Crystal record: WVC2 (P31m)

This crystal was built from WTiC2 (P31m; itself made from TaN by substitution) by replacing Ti by V.

Method
r2SCAN: meta-GGA DFT (our DFT code), gave the structure
HSE06: hybrid DFT (our DFT code), relaxed for itself

Computing times, on virtual CPUs of a shared AMD EPYC server
Method | k-points | One run
r2SCAN (our DFT code) | 7×7×6 | 50 s on 1 CPU
MS0 (VASP) | 7×7×6 | not given
r2SCAN+SOC (our DFT code) | 7×7×6 | 2.3 min on 1 CPU
HSE06 (our DFT code) | 7×7×6 | 87 s on 6 CPUs
One run is the wall time to compute the 12-atom cell from scratch, at fixed geometry with those k-points, plus any analysis of its bands, orbitals and charges, which differs between methods.

The formation energy's elemental references include diamond-cubic C. The resistivity is only the part that phonons cause in a perfect, ordered crystal, by the Boltzmann equation with harmonic phonons and no thermal expansion. In tests, half of 74 compounds measured 1.1 to 2 times r2SCAN's value, or 1.2 to 2.1 times PBEsol's, in part from their defects. A quarter measured more, carbides often several times as much, and a few about a third less than was computed. Spin-orbit coupling is left out, and can matter with W: in tests with Ta, W, Re, Ir and Pt, leaving it out put the resistivity 4 to 36% low. The mean over directions is the inverse of the mean conductivity, and is near a polycrystal's value. HSE06 tends to make a metal's bands too wide and its moments too large, so a GGA is often nearer to measurement.

Structure
data_WVC2
_symmetry_space_group_name_H-M 'P31m'
_symmetry_Int_Tables_number 157
_cell_length_a 5.096
_cell_length_b 5.096
_cell_length_c 5.593
_cell_angle_alpha 90
_cell_angle_beta 90
_cell_angle_gamma 120
loop_
_atom_site_label
_atom_site_fract_x
_atom_site_fract_y
_atom_site_fract_z
C1 0 0.3848 0.0065
C2 0 0.3925 0.4938
V1 0 0 0.9992
V2 0.3333 0.6667 0.2493
W1 0 0 0.4964
W2 0.3333 0.6667 0.7523

Properties
Formation energy (eV/atom): r2SCAN gives 0.000, HSE06 gives 0.038
Volume per atom (Å³): r2SCAN gives 10.48, HSE06 gives 10.29
Resistivity from phonons at 300 K (mean over directions), in μΩ cm: r2SCAN gives 45.6
Bulk modulus (GPa): HSE06 gives 315

It has no band gap in r2SCAN, and the states at the Fermi level are mainly V d and W d. It has none in HSE06 either. MS0 in the program VASP disagrees on the formation energy, giving 0.206 eV/atom.

Stability
At 0 K, r2SCAN finds no imaginary vibration in a supercell of 96 atoms.